Monoclinic HfZr2VN4 from first principles

HfZr2VN4 was derived from HfZr2TaN4 (P2/m) by replacing Ta by V.

The DFT code relaxed the cell in r2SCAN, with the DFT code's soft PAW datasets, plane waves to 500 eV, Gaussian smearing of 0.1 eV. A copy was also relaxed with PBEsol and the machine-learned potential PET-OMat-S.

Computing times, on virtual CPUs of a shared AMD EPYC server
Method | k-points | One run
r2SCAN | 7×11×7 | 89 s on 2 CPUs
PBEsol | 7×11×7 | 1.9 min on 1 CPU
r2SCAN (second run) | 7×11×7 | 1.8 min on 1 CPU
HSE06 | 6×9×6 | 76 s on 8 CPUs
PET-OMat-S | n/a | under 1 s on 1 CPU
PBEsol+DMFT (w2dynamics) | 10×6×6 | not given
One run is the wall time to compute the 8-atom cell from scratch, at fixed geometry with those k-points, plus any analysis of its bands, orbitals and charges, which differs between methods. DMFT's k-points and times are for primitive cells, which can have fewer atoms, and one run covers its bands and all the iterations of its loop.

r2SCAN tends to overstate a metal's moments. Bulk HfZr2VN4 was computed with parallel spins. At its relaxed geometry under PBEsol, the lower of two antiparallel starts ends within 15 meV per magnetic atom, so the true order is left open. That test may not hold for r2SCAN, which finds much larger moments.

data_HfZr2VN4
_symmetry_space_group_name_H-M 'P2/m'
_symmetry_Int_Tables_number 10
_cell_length_a 5.473
_cell_length_b 3.214
_cell_length_c 5.487
_cell_angle_alpha 90
_cell_angle_beta 109.64
_cell_angle_gamma 90
loop_
_atom_site_label
_atom_site_fract_x
_atom_site_fract_y
_atom_site_fract_z
N1 0.7475 0 0.2426
N2 0.2471 0.5 0.242
Zr1 0 0.5 0.5
Zr2 0.5 0 0.5
Hf1 0 0 0
V1 0.5 0.5 0

At 0 K, PET-OMat-S finds it unstable, with imaginary vibration at the zone centre (down to 53i cm⁻¹).

Property | Method and value
Formation energy (eV/atom) | r2SCAN gives −1.755, PBEsol gives −1.674, PET-OMat-S gives −1.578
Spin moment per atom (μB) | r2SCAN gives 0.22, PBEsol gives 0.13
Volume per atom (Å³) | r2SCAN gives 11.36, PBEsol gives 10.97, PET-OMat-S gives 11.30
Bulk modulus (GPa) | PET-OMat-S gives 238

It has no band gap in r2SCAN. It has none in HSE06 either. Dynamical mean-field theory (PBEsol+DMFT in w2dynamics; U = 5.8 eV and J = 0.64 eV on V d; a static U of 6 eV on N p) describes the paramagnet at 600 K. Such results depend on U and J, and some true Mott insulators stay metals. The paramagnet is a bad metal, in which d electrons of V scatter too strongly to form quasiparticles, so it has no mass enhancement. It has unscreened d moments of up to 1.8 μB.